Relaxed structures from a DFT study of interstitial B in Al2O3 (R-3c)

They can include metastable forms and reference structures, such as a clean host or a free molecule. Learned potentials proposed many of the starting structures, and made any amorphous part.

A periodic cell (Al76BO114, charge -3), relaxed in r2SCAN:
191
Lattice="7.1392 9.6176 4.3319 11.8987 -1.3739 -4.3319 -4.7595 10.9915 -4.3319" pbc="T T T"
O 7.856 8.052 -7.639
O 5.487 9.709 -7.587
O 8.061 10.799 -7.648
Al 7.125 9.484 -6.762
Al 9.66 13.653 -6.702
Al 7.141 6.826 -6.267
Al 9.6 10.819 -6.264
Al 4.723 10.974 -6.24
O 8.528 9.326 -5.562
O 11.365 10.853 -5.504
O 8.781 4.216 -5.411
O 6.219 5.488 -5.41
O 10.984 5.477 -5.405
O 8.791 6.697 -5.415
O 4.021 6.763 -5.41
O 6.355 8.28 -5.434
O 11.19 8.333 -5.416
O 1.648 8.355 -5.408
O 3.817 9.601 -5.408
O 6.339 10.789 -5.404
O 1.654 10.872 -5.423
B 8.676 12.445 -5.389
O 4.006 12.488 -5.401
O 6.124 13.848 -5.373
O 11.109 13.807 -5.434
O 8.787 15.176 -5.372
Al 11.889 4.003 -4.569
Al 7.144 4.118 -4.577
Al 0.001 8.241 -4.562
Al 4.75 8.23 -4.565
Al 9.519 8.19 -4.588
O 9.23 11.258 -4.614
Al 2.378 12.355 -4.574
Al 11.89 12.4 -4.574
Al 9.533 16.561 -4.555
Al 7.006 12.454 -4.377
Al 4.758 5.493 -4.096
Al 9.538 5.47 -4.096
Al -2.37 9.617 -4.112
Al 2.389 9.607 -4.093
Al 7.128 9.624 -4.116
Al 11.926 9.624 -4.124
Al 4.696 13.798 -4.077
Al 9.414 13.841 -4.105
Al 11.909 17.873 -4.111
O -1.571 13.595 -3.366
O 5.697 4.121 -3.258
O 7.871 5.387 -3.251
O 10.241 6.975 -3.254
O 8.055 8.25 -3.26
O 12.834 8.257 -3.253
O 0.751 9.485 -3.255
O 10.272 9.476 -3.268
O -1.592 11.054 -3.264
O 3.117 11.094 -3.255
O 12.639 11.107 -3.258
O 0.965 12.35 -3.29
O 15.011 15.204 -3.252
O 12.808 16.472 -3.267
O 8.086 0.008 -3.229
O 7.879 2.861 -3.245
O 12.652 2.936 -3.18
O 10.434 4.123 -3.233
O 3.118 5.397 -3.243
O 12.618 5.421 -3.242
O 0.723 6.977 -3.23
O 5.486 6.97 -3.243
O -1.456 8.241 -3.245
O 3.291 8.227 -3.244
O 5.459 9.488 -3.25
O 5.567 12.429 -3.213
O 10.533 12.537 -3.173
O 3.083 13.646 -3.242
O 12.679 13.653 -3.234
O 5.462 15.264 -3.229
O 10.234 15.27 -3.233
O 8.041 16.535 -3.208
O 10.254 17.774 -3.248
O 10.315 1.257 -3.107
O 7.595 11.084 -3.053
O 7.794 13.69 -3.088
Al 9.443 11.091 -2.81
Al 12.114 1.301 -2.64
Al 4.751 2.735 -2.442
Al 9.504 2.78 -2.379
Al -2.378 6.858 -2.399
Al 2.377 6.855 -2.385
Al 7.148 6.883 -2.413
Al 11.896 6.898 -2.413
Al 0.063 10.974 -2.433
Al 4.752 10.99 -2.381
Al 14.276 11 -2.399
Al 2.369 15.124 -2.403
Al 11.889 15.107 -2.415
Al 9.517 19.243 -2.407
Al 7.108 15.166 -2.345
Al 4.76 0 -1.947
Al 2.389 4.107 -1.947
Al 7.12 4.135 -1.936
Al 11.946 4.183 -1.898
Al 0.001 8.219 -1.908
Al 4.758 8.242 -1.924
Al 9.519 8.301 -1.931
Al 14.299 8.262 -1.916
Al 2.38 12.371 -1.92
Al 11.887 12.371 -1.907
Al 16.675 12.357 -1.923
Al 0.029 16.53 -1.942
Al 4.746 16.497 -1.924
Al 9.511 16.49 -1.914
Al 7.125 12.387 -1.796
O 1.554 2.743 -1.185
O -0.762 4.077 -1.17
O 4.052 1.471 -1.131
O 6.232 2.741 -1.104
O 4.066 4.023 -1.13
O 8.74 4.051 -1.067
O 1.663 5.598 -1.064
O 6.408 5.623 -1.093
O 11.161 5.646 -1.074
O 15.941 5.64 -1.087
O 3.841 6.871 -1.077
O 8.599 6.888 -1.095
O 13.357 6.923 -1.069
O 1.656 8.121 -1.077
O 6.413 8.14 -1.094
O 15.942 8.149 -1.078
O 11.174 8.15 -1.093
O 4.026 9.717 -1.083
O 8.773 9.72 -1.089
O 13.567 9.738 -1.083
O 1.519 10.95 -1.099
O 11.011 10.995 -1.09
O 4.004 12.261 -1.065
O 8.8 12.28 -1.097
O 13.56 12.253 -1.079
O 1.666 13.862 -1.082
O 11.183 13.885 -1.063
O 3.834 15.115 -1.085
O 1.678 16.393 -1.107
O 6.395 16.394 -1.07
O 4.041 17.968 -1.095
O 6.236 19.224 -1.097
O 6.157 11.014 -1.022
O 15.757 10.994 -1.045
O 6.377 13.874 -1.021
O 8.59 15.148 -1.044
Al 2.333 1.43 -0.289
Al 11.899 9.647 -0.259
Al 2.387 17.857 -0.258
Al 4.757 5.488 -0.25
Al 9.513 5.529 -0.242
Al 2.399 9.598 -0.233
Al 7.147 9.64 -0.242
Al 16.793 9.655 -0.242
Al 4.743 13.736 -0.207
Al 9.512 13.741 -0.236
Al 9.516 10.997 0.131
Al 4.791 2.732 0.183
Al 7.135 6.885 0.227
Al 11.895 6.894 0.238
Al 14.311 10.981 0.239
Al 2.385 15.111 0.239
Al 2.361 6.847 0.26
Al 4.773 11.005 0.279
Al 7.133 15.09 0.291
O 5.514 4.237 1.042
O 5.672 9.581 1.042
O 10.284 12.483 1.018
O 3.324 5.491 1.081
O 8.053 5.514 1.078
O 5.493 6.766 1.075
O 10.243 6.78 1.074
O 7.87 8.343 1.076
O 3.11 8.35 1.089
O 12.637 8.367 1.079
O 10.455 9.621 1.058
O 3.117 10.881 1.1
O 7.878 10.875 1.055
O 12.66 10.879 1.073
O 5.473 12.489 1.096
O 3.294 13.739 1.092
O 8.073 13.742 1.086
O 5.458 15.031 1.064
Al 4.769 8.261 1.926
Al 9.523 8.267 1.909
Al 7.153 12.359 2.127
Al 7.154 9.624 2.377
O 6.376 11.022 3.138
O 6.229 8.233 3.23
O 8.818 9.486 3.223

A periodic cell (Al76BO114, charge -2, atomic moments summing to 0.6 μB), relaxed in r2SCAN:
191
Lattice="7.1392 9.6176 4.3319 11.8987 -1.3739 -4.3319 -4.7595 10.9915 -4.3319" pbc="T T T"
O 8.032 11.075 -7.753
O 7.649 8.146 -7.721
O 5.444 9.752 -7.606
Al 7.107 9.751 -6.797
Al 7.118 6.888 -6.264
O 9.313 8.533 -6.261
Al 4.716 10.996 -6.267
Al 9.567 11.152 -6.336
B 8.693 9.609 -5.513
O 6.324 10.931 -5.452
O 8.789 4.145 -5.396
O 6.191 5.474 -5.419
O 10.978 5.481 -5.409
O 4.003 6.746 -5.404
O 6.337 8.296 -5.416
O 1.635 8.354 -5.41
O 3.812 9.613 -5.418
O 1.64 10.887 -5.414
O 11.25 10.912 -5.441
O 4.009 12.483 -5.421
O 8.78 12.588 -5.445
O 6.214 13.732 -5.415
O 10.984 13.763 -5.41
O 8.783 15.047 -5.427
O 8.698 6.546 -5.298
O 11.379 8.305 -5.294
Al 7.127 4.111 -4.574
Al 11.907 4.136 -4.577
Al 9.565 8.094 -4.555
Al 4.749 8.24 -4.57
Al -0.037 8.264 -4.568
Al 7.143 12.317 -4.6
Al 2.375 12.367 -4.566
Al 11.914 12.373 -4.576
Al 9.512 16.498 -4.566
Al 11.871 1.421 -4.148
Al 9.488 5.429 -4.058
Al 4.757 5.49 -4.101
Al 7.231 9.485 -4.093
Al 2.37 9.617 -4.093
Al 11.907 9.607 -4.076
Al 4.77 13.73 -4.092
Al 9.508 13.743 -4.101
Al 11.895 17.852 -4.093
Al -2.427 9.712 -3.749
O -1.488 11.284 -3.426
O 10.222 1.281 -3.287
O 12.618 2.893 -3.273
O 5.669 4.108 -3.258
O 3.105 5.385 -3.259
O 12.629 5.396 -3.253
O 3.304 8.247 -3.252
O 5.513 9.48 -3.25
O 3.125 11.099 -3.26
O 0.956 12.389 -3.255
O 5.68 12.362 -3.25
O 10.437 12.354 -3.266
O 7.864 13.631 -3.253
O 12.625 13.618 -3.252
O -1.65 13.733 -3.276
O 12.762 16.446 -3.27
O 8.036 -0.001 -3.249
O 7.855 2.835 -3.24
O 10.438 4.104 -3.237
O 7.849 5.323 -3.198
O 5.475 6.95 -3.223
O 10.254 6.921 -3.224
O 0.744 6.979 -3.245
O -1.438 8.197 -3.245
O 12.858 8.245 -3.21
O 0.733 9.512 -3.241
O 10.312 9.464 -3.159
O 7.856 11.102 -3.249
O 12.634 11.101 -3.243
O 3.125 13.632 -3.244
O 5.489 15.216 -3.241
O 10.227 15.22 -3.249
O 15.002 15.224 -3.236
O 8.053 16.49 -3.24
O 10.238 17.749 -3.247
O 8.045 8.139 -3.102
Al 4.75 2.748 -2.424
Al 9.511 2.734 -2.401
Al 14.263 2.82 -2.415
Al -2.395 6.847 -2.368
Al 7.117 6.811 -2.354
Al 2.392 6.872 -2.412
Al 11.906 6.871 -2.392
Al 0.018 11.017 -2.392
Al 4.781 10.972 -2.426
Al 9.515 10.959 -2.439
Al 14.277 10.986 -2.409
Al 2.379 15.108 -2.399
Al 7.137 15.106 -2.404
Al 11.881 15.102 -2.409
Al 9.502 19.231 -2.401
Al 2.389 4.14 -1.951
Al 4.742 0.003 -1.918
Al 7.14 4.098 -1.916
Al 11.885 4.122 -1.921
Al 0.026 8.237 -1.914
Al 4.776 8.239 -1.927
Al 9.5 8.219 -1.9
Al 14.274 8.244 -1.923
Al 16.655 12.339 -1.937
Al 2.403 12.374 -1.927
Al 7.144 12.356 -1.946
Al 11.89 12.351 -1.931
Al 0.003 16.497 -1.922
Al 4.754 16.495 -1.904
Al 9.506 16.488 -1.92
O 4.033 1.541 -1.141
O 6.218 2.749 -1.08
O 1.46 2.784 -1.149
O -0.727 4.025 -1.102
O 4.037 4.035 -1.101
O 8.793 3.998 -1.071
O 1.657 5.613 -1.091
O 6.41 5.583 -1.063
O 11.168 5.596 -1.068
O 15.911 5.61 -1.09
O 3.848 6.869 -1.086
O 13.353 6.872 -1.073
O 1.687 8.122 -1.086
O 11.163 8.108 -1.058
O 15.91 8.133 -1.086
O 4.039 9.726 -1.09
O 8.786 9.722 -1.071
O 13.54 9.727 -1.08
O 1.518 11.016 -1.08
O 6.223 10.983 -1.089
O 10.975 10.99 -1.075
O 15.723 10.975 -1.095
O 8.788 12.248 -1.096
O 13.54 12.246 -1.084
O 4.049 12.255 -1.09
O 6.412 13.845 -1.088
O 11.154 13.839 -1.098
O 1.67 13.863 -1.081
O 3.843 15.11 -1.074
O 8.592 15.111 -1.088
O 1.649 16.374 -1.084
O 6.412 16.367 -1.077
O 4.016 17.949 -1.083
O 6.233 19.238 -1.089
O 8.6 6.836 -1.025
O 6.395 8.109 -1.041
Al 2.367 1.399 -0.309
Al 16.648 9.615 -0.254
Al 9.508 13.73 -0.258
Al 2.371 17.874 -0.273
Al 4.76 5.5 -0.238
Al 9.522 5.481 -0.21
Al 2.387 9.626 -0.242
Al 7.139 9.605 -0.235
Al 11.886 9.609 -0.233
Al 4.765 13.739 -0.246
Al 4.76 2.756 0.227
Al 2.384 6.886 0.23
Al 4.765 10.991 0.225
Al 9.518 10.98 0.228
Al 14.265 10.984 0.236
Al 2.386 15.122 0.247
Al 7.134 15.128 0.238
Al 7.153 6.868 0.273
Al 11.882 6.87 0.258
O 5.487 4.235 1.084
O 3.304 5.526 1.077
O 8.057 5.477 1.098
O 10.246 6.749 1.111
O 5.489 6.752 1.09
O 3.118 8.358 1.076
O 7.87 8.355 1.104
O 12.626 8.355 1.082
O 5.676 9.622 1.07
O 10.433 9.613 1.094
O 3.123 10.883 1.082
O 7.866 10.883 1.067
O 12.623 10.877 1.075
O 5.491 12.479 1.068
O 10.242 12.485 1.057
O 3.299 13.731 1.077
O 8.055 13.752 1.058
O 5.484 14.995 1.086
Al 4.757 8.25 1.919
Al 7.148 12.368 1.894
Al 9.517 8.235 2.034
Al 7.136 9.619 2.406
O 6.172 8.243 3.204
O 8.774 9.516 3.248
O 6.379 11.12 3.199

A periodic cell (Al76BO114, atomic moments summing to 0.7 μB), relaxed in r2SCAN:
191
Lattice="7.1392 9.6176 4.3319 11.8987 -1.3739 -4.3319 -4.7595 10.9915 -4.3319" pbc="T T T"
O 7.859 8.133 -7.581
O 5.491 9.728 -7.577
O 8.06 10.994 -7.582
Al 7.139 9.621 -6.738
Al 7.106 6.878 -6.255
Al 4.763 10.985 -6.258
Al 9.515 10.999 -6.263
O 8.755 4.235 -5.413
O 6.2 5.491 -5.413
O 10.833 5.587 -5.365
O 4.021 6.756 -5.412
O 8.723 6.79 -5.399
O 1.652 8.366 -5.431
O 6.394 8.366 -5.415
O 11.158 8.361 -5.413
O 3.838 9.62 -5.416
O 8.589 9.628 -5.416
O 1.655 10.873 -5.415
O 6.41 10.883 -5.414
O 11.165 10.883 -5.421
O 4.045 12.469 -5.408
O 8.785 12.489 -5.431
O 6.222 13.746 -5.42
O 10.981 13.728 -5.396
O 8.791 15.005 -5.418
Al 7.117 4.109 -4.574
Al -0.004 8.244 -4.59
Al 4.753 8.245 -4.575
Al 9.502 8.26 -4.573
Al 2.401 12.347 -4.565
Al 7.14 12.368 -4.575
Al 11.899 12.36 -4.57
Al 9.523 16.491 -4.567
Al 11.615 4.159 -4.509
Al 11.889 1.361 -4.109
Al 4.753 5.49 -4.09
Al 9.426 5.558 -4.076
Al -2.387 9.61 -4.088
Al 2.368 9.624 -4.1
Al 7.127 9.623 -4.091
Al 11.891 9.614 -4.095
Al 4.761 13.741 -4.082
Al 9.522 13.737 -4.092
Al 11.897 17.864 -4.082
O 7.866 2.853 -3.252
O 12.61 2.888 -3.289
O 5.691 4.107 -3.262
O 3.099 5.368 -3.252
O 0.739 7.053 -3.34
O 12.815 8.24 -3.251
O 3.304 8.262 -3.26
O 10.239 9.508 -3.256
O 7.866 11.104 -3.257
O 12.623 11.096 -3.254
O 10.438 12.36 -3.251
O -1.65 13.637 -3.27
O 7.868 13.628 -3.252
O 8.063 -0.005 -3.249
O 10.246 1.256 -3.24
O 10.353 4.154 -3.212
O 7.828 5.392 -3.234
O 12.563 5.407 -3.217
O 5.476 6.982 -3.249
O 10.212 7.002 -3.229
O -1.474 8.247 -3.243
O 8.041 8.254 -3.24
O 0.721 9.52 -3.249
O 5.482 9.508 -3.245
O -1.656 11.102 -3.248
O 3.11 11.097 -3.248
O 0.929 12.36 -3.246
O 5.683 12.367 -3.25
O 3.118 13.619 -3.238
O 12.627 13.622 -3.244
O 5.489 15.22 -3.246
O 10.245 15.224 -3.248
O 14.997 15.225 -3.242
O 8.061 16.483 -3.249
O 12.814 16.487 -3.242
O 10.246 17.747 -3.247
Al 2.384 6.916 -2.455
Al 4.852 2.694 -2.413
Al 9.499 2.733 -2.389
Al 14.291 2.756 -2.413
Al -2.408 6.881 -2.395
Al 7.116 6.879 -2.393
Al 11.869 6.893 -2.39
Al -0.004 10.993 -2.407
Al 4.759 10.994 -2.405
Al 9.516 10.988 -2.418
Al 14.269 10.984 -2.412
Al 2.387 15.104 -2.402
Al 7.135 15.112 -2.398
Al 11.892 15.106 -2.405
Al 9.522 19.232 -2.409
Al 2.538 3.879 -2.005
Al 4.762 -0.027 -1.927
Al 7.14 4.124 -1.914
Al 11.897 4.145 -1.896
Al -0.022 8.243 -1.924
Al 4.76 8.249 -1.923
Al 9.501 8.242 -1.923
Al 14.279 8.246 -1.916
Al 2.38 12.363 -1.922
Al 7.138 12.361 -1.928
Al 11.892 12.355 -1.929
Al 16.628 12.354 -1.928
Al 0.023 16.483 -1.894
Al 4.758 16.48 -1.918
Al 9.514 16.49 -1.926
O 0.89 5.69 -1.519
O 4.049 1.452 -1.083
O 1.447 2.651 -1.127
O 6.275 2.705 -1.092
O 4.176 3.926 -1.117
O 8.782 4.005 -1.071
O 6.403 5.607 -1.074
O 11.153 5.613 -1.061
O 15.944 5.616 -1.059
O 3.842 6.875 -1.088
O 8.585 6.867 -1.075
O 13.354 6.869 -1.08
O 1.642 8.117 -1.083
O 6.405 8.134 -1.08
O 11.16 8.13 -1.081
O 15.931 8.134 -1.075
O 4.022 9.727 -1.081
O 8.783 9.72 -1.086
O 13.546 9.72 -1.087
O 1.453 10.991 -1.083
O 6.214 10.987 -1.085
O 10.98 10.968 -1.097
O 15.718 10.978 -1.084
O 8.801 12.234 -1.106
O 13.54 12.24 -1.086
O 4.029 12.251 -1.081
O 1.653 13.846 -1.077
O 6.411 13.847 -1.084
O 11.162 13.843 -1.089
O 3.84 15.106 -1.072
O 8.595 15.112 -1.09
O 1.66 16.371 -1.069
O 6.403 16.368 -1.086
O 4.028 17.964 -1.077
O 6.212 19.224 -1.085
O -0.814 3.963 -1.039
B 1.888 5.292 -0.78
Al 9.505 13.731 -0.276
Al 2.389 1.343 -0.238
Al 4.744 5.478 -0.238
Al 9.506 5.493 -0.228
Al 2.368 9.619 -0.249
Al 7.133 9.613 -0.237
Al 11.902 9.604 -0.245
Al 16.657 9.613 -0.239
Al 4.767 13.735 -0.238
Al 2.382 17.86 -0.233
Al 4.787 2.734 0.235
Al 7.133 6.862 0.249
Al 11.893 6.86 0.249
Al 4.753 10.987 0.241
Al 9.521 10.958 0.218
Al 14.289 10.979 0.233
Al 2.378 15.111 0.247
Al 7.156 15.104 0.266
Al 2.403 6.913 0.39
O 10.326 12.406 1.043
O 8.084 13.645 1.006
O 5.509 4.219 1.088
O 8.061 5.491 1.092
O 5.501 6.764 1.094
O 10.243 6.753 1.09
O 7.867 8.346 1.085
O 12.627 8.342 1.082
O 3.122 8.382 1.113
O 5.679 9.616 1.083
O 10.444 9.6 1.077
O 12.65 10.844 1.074
O 3.1 10.878 1.078
O 7.869 10.859 1.07
O 5.48 12.47 1.08
O 3.298 13.737 1.086
O 5.5 15.003 1.109
O 3.385 5.522 1.2
Al 4.78 8.245 1.946
Al 9.515 8.235 1.926
Al 7.133 12.349 1.909
Al 7.144 9.611 2.406
O 8.791 9.485 3.249
O 6.399 11.084 3.245
O 6.222 8.242 3.256

A periodic cell (Al76BO114, charge +2, atomic moments summing to 0.7 μB), relaxed in r2SCAN:
191
Lattice="7.1392 9.6176 4.3319 11.8987 -1.3739 -4.3319 -4.7595 10.9915 -4.3319" pbc="T T T"
O 7.839 8.134 -7.578
O 5.471 9.73 -7.578
O 8.068 10.972 -7.587
Al 7.12 9.618 -6.737
Al 7.11 6.871 -6.266
Al 4.771 11.013 -6.258
Al 9.506 10.996 -6.263
O 8.767 6.745 -5.457
O 8.794 4.231 -5.427
O 6.21 5.491 -5.423
O 11.013 5.526 -5.366
O 4.027 6.754 -5.406
O 11.178 8.307 -5.365
O 6.397 8.359 -5.415
O 3.816 9.609 -5.413
O 8.589 9.621 -5.429
O 1.671 10.884 -5.383
O 6.406 10.884 -5.413
O 11.165 10.877 -5.427
O 4.039 12.489 -5.414
O 8.79 12.479 -5.42
O 10.968 13.742 -5.419
O 6.227 13.757 -5.414
O 8.78 15.02 -5.416
Al 7.117 4.112 -4.577
Al 11.93 4.061 -4.6
Al 4.757 8.238 -4.572
Al 9.451 8.246 -4.599
Al 2.394 12.396 -4.571
Al 7.141 12.371 -4.576
Al 11.901 12.389 -4.577
Al 9.466 16.512 -4.55
Al -0.001 8.243 -4.411
Al 11.9 1.352 -4.088
Al 9.456 5.446 -4.116
Al 4.764 5.491 -4.097
Al -2.437 9.611 -4.074
Al 7.119 9.626 -4.088
Al 2.402 9.67 -4.075
Al 11.886 9.696 -4.117
Al 9.526 13.735 -4.099
Al 4.766 13.759 -4.095
Al 11.878 17.857 -4.096
Al 11.898 6.87 -3.409
O 12.63 2.839 -3.259
O 7.877 2.868 -3.255
O 5.684 4.124 -3.256
O 10.454 4.133 -3.258
O 12.688 5.297 -3.346
O 3.117 5.37 -3.261
O 7.847 5.385 -3.26
O 10.142 6.971 -3.345
O 3.257 8.245 -3.263
O 8.042 8.251 -3.259
O 12.865 8.34 -3.346
O 5.467 9.509 -3.255
O 10.25 9.488 -3.258
O -1.631 11.063 -3.263
O 12.638 11.12 -3.26
O 0.929 12.38 -3.26
O 10.444 12.353 -3.255
O 3.115 13.646 -3.25
O 12.628 13.624 -3.256
O 14.991 15.224 -3.26
O 12.801 16.484 -3.25
O 8.07 0.022 -3.248
O 10.255 1.267 -3.249
O 0.721 6.973 -3.236
O 5.474 6.987 -3.249
O -1.461 8.253 -3.236
O 0.738 9.503 -3.236
O 3.124 11.127 -3.246
O 7.868 11.094 -3.249
O 5.691 12.379 -3.246
O -1.651 13.613 -3.249
O 7.882 13.608 -3.249
O 5.489 15.237 -3.227
O 10.243 15.216 -3.241
O 8.064 16.444 -3.176
O 10.237 17.744 -3.227
Al 7.139 17.861 -2.595
Al 14.276 2.741 -2.41
Al 4.775 2.762 -2.414
Al 9.53 2.758 -2.407
Al 2.397 6.836 -2.419
Al -2.417 6.87 -2.419
Al 7.134 6.875 -2.41
Al 0.019 11.023 -2.42
Al 4.769 11.007 -2.406
Al 9.522 10.976 -2.406
Al 14.285 10.993 -2.41
Al 7.137 15.037 -2.413
Al 2.36 15.119 -2.414
Al 11.903 15.093 -2.415
Al 9.586 19.271 -2.413
Al 4.798 0.062 -1.917
Al 2.393 4.095 -1.935
Al 7.158 4.129 -1.924
Al 11.903 4.137 -1.936
Al 0 8.243 -1.936
Al 9.529 8.231 -1.935
Al 14.262 8.24 -1.936
Al 4.769 8.251 -1.931
Al 7.151 12.344 -1.926
Al 11.895 12.345 -1.924
Al 2.395 12.39 -1.935
Al 16.659 12.353 -1.931
Al 9.553 16.422 -1.917
Al -0.016 16.5 -1.924
Al 4.686 16.49 -1.917
B 11.898 6.87 -1.286
O 6.439 16.501 -1.17
O 8.666 17.935 -1.17
O 6.312 19.146 -1.17
O 4.036 1.484 -1.074
O 1.46 2.734 -1.084
O 6.226 2.757 -1.09
O -0.729 4.002 -1.097
O 4.037 4.006 -1.09
O 8.815 4.036 -1.08
O 1.673 5.594 -1.125
O 6.416 5.613 -1.087
O 15.894 5.616 -1.08
O 3.837 6.874 -1.095
O 8.617 6.869 -1.084
O 6.412 8.131 -1.088
O 15.908 8.132 -1.082
O 4.037 9.733 -1.097
O 8.8 9.711 -1.082
O 13.538 9.711 -1.084
O 1.457 11.017 -1.125
O 6.222 10.992 -1.081
O 10.986 10.957 -1.08
O 15.733 10.99 -1.088
O 8.796 12.239 -1.082
O 13.551 12.245 -1.087
O 4.04 12.263 -1.083
O 11.173 13.838 -1.09
O 1.65 13.859 -1.09
O 6.414 13.873 -1.081
O 3.835 15.118 -1.074
O 8.591 15.093 -1.052
O 1.638 16.379 -1.09
O 4.016 17.988 -1.051
O 11.212 5.612 -1.036
O 13.331 6.904 -1.036
O 1.605 8.148 -1.034
O 11.151 8.093 -1.036
Al 2.415 9.675 -0.267
Al 2.386 1.375 -0.24
Al 4.778 5.481 -0.245
Al 9.566 5.529 -0.218
Al 7.142 9.613 -0.244
Al 11.903 9.56 -0.219
Al 16.652 9.617 -0.245
Al 4.755 13.744 -0.24
Al 9.538 13.711 -0.24
Al 2.345 17.858 -0.239
Al 4.76 2.754 0.236
Al 2.454 6.84 0.216
Al 7.132 6.865 0.233
Al 4.777 11.004 0.244
Al 9.532 10.975 0.237
Al 14.278 10.999 0.234
Al 2.374 15.111 0.236
Al 7.173 15.067 0.257
O 5.485 4.234 1.076
O 3.311 5.477 1.072
O 8.056 5.504 1.092
O 5.475 6.761 1.076
O 3.091 8.361 1.074
O 7.844 8.352 1.084
O 5.673 9.621 1.083
O 10.451 9.611 1.105
O 3.125 10.892 1.073
O 7.875 10.864 1.086
O 12.638 10.88 1.091
O 5.501 12.493 1.077
O 10.26 12.462 1.081
O 3.314 13.747 1.083
O 8.074 13.714 1.086
O 5.512 15.039 1.069
O 10.208 6.777 1.156
O 12.663 8.38 1.156
Al 4.744 8.248 1.925
Al 9.454 8.284 1.92
Al 7.148 12.349 1.926
Al 7.114 9.617 2.406
O 6.201 8.245 3.249
O 8.807 9.491 3.251
O 6.408 11.097 3.251

A periodic cell (Al32BO48, charge -2, atomic moments summing to 0.7 μB), relaxed in r2SCAN:
81
Lattice="-4.7595 -8.2436 0 -9.5189 0 0 -4.7595 -2.7479 -8.6638" pbc="T T T"
Al -7.122 -3.926 -8.636
Al -14.262 -8.199 -8.439
Al -9.54 -8.223 -8.408
Al -11.875 -4.106 -8.431
O -6.916 -6.437 -8.307
O -13.351 -9.586 -7.593
O -8.578 -9.594 -7.565
O -11.194 -8.309 -7.569
O -13.524 -6.753 -7.562
O -11.01 -5.462 -7.553
B -6.32 -5.365 -7.584
O -13.488 -4.168 -7.599
O -11.175 -2.664 -7.556
O -6.385 -2.529 -7.571
O -15.839 -8.52 -7.474
O -8.994 -6.796 -7.46
O -8.803 -4.191 -7.539
Al -7.2 -7.038 -6.688
Al -11.912 -6.844 -6.718
Al -9.541 -2.701 -6.74
Al -4.697 -2.724 -6.733
Al -11.885 -9.552 -6.271
Al -16.626 -9.669 -6.212
Al -14.277 -5.572 -6.215
Al -9.615 -5.525 -6.227
Al -7.094 -4.254 -6.007
O -8.024 -2.764 -5.532
O -14.97 -9.773 -5.377
O -10.249 -9.697 -5.421
O -7.869 -8.182 -5.403
O -12.641 -8.125 -5.399
O -10.491 -6.878 -5.367
O -7.974 -5.675 -5.389
O -12.632 -5.598 -5.379
O -10.254 -4.019 -5.392
O -5.424 -3.957 -5.439
O -12.802 -2.742 -5.382
O -15.191 -6.929 -5.329
Al -9.509 -8.235 -4.557
Al -14.275 -8.276 -4.541
Al -11.896 -4.104 -4.461
Al -11.893 -6.844 -4.052
Al -9.417 -2.815 -4.082
Al -4.833 -2.76 -4.062
Al -7.103 -6.745 -4.038
O -6.212 -8.209 -3.265
O -8.747 -1.248 -3.278
O -4.037 -1.206 -3.291
O -10.968 -8.208 -3.222
O -13.522 -6.964 -3.21
O -8.785 -6.951 -3.249
O -11.169 -5.378 -3.221
O -8.615 -4.107 -3.202
O -3.828 -4.089 -3.226
O -11.132 -2.846 -3.241
O -6.324 -5.429 -3.145
O -6.335 -2.743 -3.134
Al -2.371 -1.351 -2.535
Al -9.498 -5.442 -2.422
Al -4.717 -5.444 -2.376
Al -7.117 -1.344 -2.387
Al -7.11 -4.089 -2.133
Al -14.252 -8.175 -1.945
Al -9.513 -8.194 -1.93
Al -11.855 -4.01 -1.647
O -3.227 -2.43 -1.235
O -10.413 -1.298 -1.222
O -12.612 -8.313 -1.083
O -7.854 -8.218 -1.113
O -10.243 -6.727 -1.068
O -8.026 -5.45 -1.093
O -10.097 -4.21 -1.148
O -5.464 -4.203 -1.064
O -7.827 -2.584 -1.087
O -5.454 -6.742 -1.027
O -12.806 -5.481 -1.04
O -5.653 -1.291 -1.017
Al -7.133 -6.751 -0.254
Al -9.458 -2.641 -0.294
Al -11.875 -6.86 -0.198
Al -4.767 -2.722 -0.225
